Relaxed structures: MoNi9As2

Biaxial strain was applied to MoNi9As2 in the (110) plane. Positive strain is tensile. Indices refer to the conventional cell of the ordered crystal (P4/mmm). The atoms and the rest of the lattice relaxed, so that the only stress is the imposed one.

MoNi9As2 (P4/mmm), +1.2% biaxial strain in the (110) plane, relaxed in r2SCAN (VASP):
{"group": "Cmmm", "cell": {"a": 4.976, "b": 5.09, "c": 10.952}, "sites": [["As", "4k", 0, 0, 0.3393], ["Mo", "2a", 0, 0, 0], ["Ni", "2b", 0, 0.5, 0], ["Ni", "4f", 0.25, 0.25, 0.5], ["Ni", "4l", 0, 0.5, 0.3324], ["Ni", "8m", 0.25, 0.25, 0.1644]]}

MoNi9As2 (P4/mmm), +1.2% biaxial strain in the (110) plane, relaxed in PBEsol (VASP):
{"group": "Cmmm", "cell": {"a": 4.963, "b": 5.075, "c": 10.893}, "sites": [["As", "4k", 0, 0, 0.3386], ["Mo", "2a", 0, 0, 0], ["Ni", "2b", 0, 0.5, 0], ["Ni", "4f", 0.25, 0.25, 0.5], ["Ni", "4l", 0, 0.5, 0.3328], ["Ni", "8m", 0.25, 0.25, 0.1644]]}

MoNi9As2 (P4/mmm), +2.4% biaxial strain in the (110) plane, relaxed in r2SCAN (VASP):
{"group": "Cmmm", "cell": {"a": 4.931, "b": 5.15, "c": 11.082}, "sites": [["As", "4k", 0, 0, 0.3399], ["Mo", "2a", 0, 0, 0], ["Ni", "2b", 0, 0.5, 0], ["Ni", "4f", 0.25, 0.25, 0.5], ["Ni", "4l", 0, 0.5, 0.3316], ["Ni", "8m", 0.25, 0.25, 0.1635]]}

MoNi9As2 (P4/mmm), +2.4% biaxial strain in the (110) plane, relaxed in PBEsol (VASP):
{"group": "Cmmm", "cell": {"a": 4.919, "b": 5.135, "c": 11.023}, "sites": [["As", "4k", 0, 0, 0.339], ["Mo", "2a", 0, 0, 0], ["Ni", "2b", 0, 0.5, 0], ["Ni", "4f", 0.25, 0.25, 0.5], ["Ni", "4l", 0, 0.5, 0.3323], ["Ni", "8m", 0.25, 0.25, 0.1636]]}

MoNi9As2 (P4/mmm), +3.6% biaxial strain in the (110) plane, relaxed in r2SCAN (VASP):
{"group": "Cmmm", "cell": {"a": 4.893, "b": 5.21, "c": 11.212}, "sites": [["As", "4k", 0, 0, 0.3408], ["Mo", "2a", 0, 0, 0], ["Ni", "2b", 0, 0.5, 0], ["Ni", "4f", 0.25, 0.25, 0.5], ["Ni", "4l", 0, 0.5, 0.3305], ["Ni", "8m", 0.25, 0.25, 0.1624]]}

MoNi9As2 (P4/mmm), +3.6% biaxial strain in the (110) plane, relaxed in PBEsol (VASP):
{"group": "Cmmm", "cell": {"a": 4.881, "b": 5.196, "c": 11.152}, "sites": [["As", "4k", 0, 0, 0.3397], ["Mo", "2a", 0, 0, 0], ["Ni", "2b", 0, 0.5, 0], ["Ni", "4f", 0.25, 0.25, 0.5], ["Ni", "4l", 0, 0.5, 0.3316], ["Ni", "8m", 0.25, 0.25, 0.1626]]}

MoNi9As2 (P4/mmm), +3.6% biaxial strain in the (110) plane, other dimensions held, relaxed in r2SCAN (VASP):
{"group": "Cmmm", "cell": {"a": 5.029, "b": 5.21, "c": 11.212}, "sites": [["As", "4k", 0, 0, 0.3413], ["Mo", "2a", 0, 0, 0], ["Ni", "2b", 0, 0.5, 0], ["Ni", "4f", 0.25, 0.25, 0.5], ["Ni", "4l", 0, 0.5, 0.3301], ["Ni", "8m", 0.25, 0.25, 0.1611]]}

MoNi9As2 (P4/mmm), +3.6% biaxial strain in the (110) plane, other dimensions held, relaxed in PBEsol (VASP):
{"group": "Cmmm", "cell": {"a": 5.015, "b": 5.196, "c": 11.152}, "sites": [["As", "4k", 0, 0, 0.3401], ["Mo", "2a", 0, 0, 0], ["Ni", "2b", 0, 0.5, 0], ["Ni", "4f", 0.25, 0.25, 0.5], ["Ni", "4l", 0, 0.5, 0.3312], ["Ni", "8m", 0.25, 0.25, 0.1614]]}
